Relaxed structures: LaYSc2O6

A uniaxial stress strained LaYSc2O6 along [1-100]. Positive strain is tensile. The atoms and the rest of the lattice relaxed, so that the only stress is the imposed one.

LaYSc2O6 (P-6m2), relaxed in PBE (VASP):
{"group": "P-6m2", "cell": {"a": 3.676, "c": 24.807}, "sites": [["La", "2g", 0, 0, 0.1283], ["O", "1a", 0, 0, 0], ["O", "1b", 0, 0, 0.5], ["O", "2g", 0, 0, 0.2579], ["O", "2h", "1/3", "2/3", 0.0832], ["O", "2h", "1/3", "2/3", 0.4173], ["O", "2i", "2/3", "1/3", 0.1736], ["O", "2i", "2/3", "1/3", 0.3395], ["Sc", "1c", "1/3", "2/3", 0], ["Sc", "1d", "1/3", "2/3", 0.5], ["Sc", "2i", "2/3", "1/3", 0.2572], ["Y", "2g", 0, 0, 0.3783]]}

LaYSc2O6 (P-6m2), +1% uniaxial strain along [1-100], relaxed in PBE (VASP):
{"group": "Amm2", "cell": {"a": 24.726, "b": 3.663, "c": 6.431}, "sites": [["La", "4c", 0.3717, 0, 0.0005], ["O", "2a", 0, 0, 0.9974], ["O", "2b", 0.5, 0, 0.9994], ["O", "4c", 0.0829, 0, 0.6665], ["O", "4c", 0.1603, 0, 0.3324], ["O", "4c", 0.242, 0, 0.0016], ["O", "4c", 0.3265, 0, 0.3324], ["O", "4c", 0.4167, 0, 0.6687], ["Sc", "2a", 0, 0, 0.6651], ["Sc", "2b", 0.5, 0, 0.6669], ["Sc", "4c", 0.2427, 0, 0.334], ["Y", "4c", 0.1217, 0, 0.9995]]}

LaYSc2O6 (P-6m2), +2% uniaxial strain along [1-100], relaxed in PBE (VASP):
{"group": "Amm2", "cell": {"a": 24.643, "b": 3.651, "c": 6.495}, "sites": [["La", "4c", 0.3717, 0, 0.001], ["O", "2a", 0, 0, 0.9949], ["O", "2b", 0.5, 0, 0.9988], ["O", "4c", 0.083, 0, 0.6663], ["O", "4c", 0.1601, 0, 0.3317], ["O", "4c", 0.2419, 0, 0.0031], ["O", "4c", 0.3266, 0, 0.3315], ["O", "4c", 0.4165, 0, 0.6705], ["Sc", "2a", 0, 0, 0.6635], ["Sc", "2b", 0.5, 0, 0.667], ["Sc", "4c", 0.2427, 0, 0.3347], ["Y", "4c", 0.1217, 0, 0.9991]]}

LaYSc2O6 (P-6m2), +3% uniaxial strain along [1-100], relaxed in PBE (VASP):
{"group": "Amm2", "cell": {"a": 24.557, "b": 3.64, "c": 6.558}, "sites": [["La", "4c", 0.3716, 0, 0.0014], ["O", "2a", 0, 0, 0.9926], ["O", "2b", 0.5, 0, 0.9983], ["O", "4c", 0.0831, 0, 0.6659], ["O", "4c", 0.16, 0, 0.3311], ["O", "4c", 0.2418, 0, 0.0045], ["O", "4c", 0.3268, 0, 0.3308], ["O", "4c", 0.4163, 0, 0.6721], ["Sc", "2a", 0, 0, 0.6618], ["Sc", "2b", 0.5, 0, 0.6669], ["Sc", "4c", 0.2426, 0, 0.3356], ["Y", "4c", 0.1217, 0, 0.9987]]}

LaYSc2O6 (P-6m2), +3% uniaxial strain along [1-100], other dimensions held, relaxed in PBE (VASP):
{"group": "Amm2", "cell": {"a": 24.807, "b": 3.676, "c": 6.558}, "sites": [["La", "4c", 0.3717, 0, 0.0009], ["O", "2a", 0, 0, 0.9946], ["O", "2b", 0.5, 0, 0.9986], ["O", "4c", 0.0829, 0, 0.666], ["O", "4c", 0.1603, 0, 0.332], ["O", "4c", 0.2419, 0, 0.0035], ["O", "4c", 0.3267, 0, 0.3316], ["O", "4c", 0.4165, 0, 0.6703], ["Sc", "2a", 0, 0, 0.6628], ["Sc", "2b", 0.5, 0, 0.6664], ["Sc", "4c", 0.2427, 0, 0.3354], ["Y", "4c", 0.1218, 0, 0.9992]]}
